Relaxed structures: ScS

In ScS, every Sc atom was replaced by Y, Sn or Pb. Each began in the structure of ScS, and the atoms and the lattice relaxed within its symmetry.

SnS (Fm-3m), unstable to distortion according to a learned potential, relaxed in PBE (VASP):
{"group": "Fm-3m", "cell": {"a": 5.849}, "sites": [["S", "4a", 0, 0, 0], ["Sn", "4b", 0, 0, 0.5]]}

PbS (Fm-3m), relaxed in r2SCAN (VASP):
{"group": "Fm-3m", "cell": {"a": 5.956}, "sites": [["Pb", "4b", 0, 0, 0.5], ["S", "4a", 0, 0, 0]]}

YS (Fm-3m), held on the lattice of ScS, relaxed in PBE (VASP):
{"group": "Fm-3m", "cell": {"a": 5.222}, "sites": [["S", "4a", 0, 0, 0], ["Y", "4b", 0, 0, 0.5]]}

YS (Fm-3m), held on the lattice of ScS, relaxed in LDA (GPAW):
{"group": "Fm-3m", "cell": {"a": 5.097}, "sites": [["S", "4a", 0, 0, 0], ["Y", "4b", 0, 0, 0.5]]}
